Relaxed structures: TiNb2Si2

In TiNb2Si2, every Si atom was replaced by C or Ge. Each began in the structure of TiNb2Si2, and the atoms and the lattice relaxed within its symmetry.

TiNb2C2 (P4/mbm), relaxed in PBEsol (VASP):
{"group": "P4/mbm", "cell": {"a": 6.001, "c": 3.138}, "sites": [["C", "4g", 0.1472, 0.3528, 0], ["Nb", "4h", 0.1616, 0.6616, 0.5], ["Ti", "2a", 0, 0, 0]]}

TiNb2Ge2 (P4/mbm), held on the lattice of TiNb2Si2, relaxed in r2SCAN (VASP):
{"group": "P4/mbm", "cell": {"a": 6.668, "c": 3.493}, "sites": [["Ge", "4g", 0.1322, 0.3678, 0], ["Nb", "4h", 0.17, 0.67, 0.5], ["Ti", "2a", 0, 0, 0]]}

TiNb2Ge2 (P4/mbm), held on the lattice of TiNb2Si2, relaxed in PBEsol (VASP):
{"group": "P4/mbm", "cell": {"a": 6.636, "c": 3.468}, "sites": [["Ge", "4g", 0.1328, 0.3672, 0], ["Nb", "4h", 0.1695, 0.6695, 0.5], ["Ti", "2a", 0, 0, 0]]}
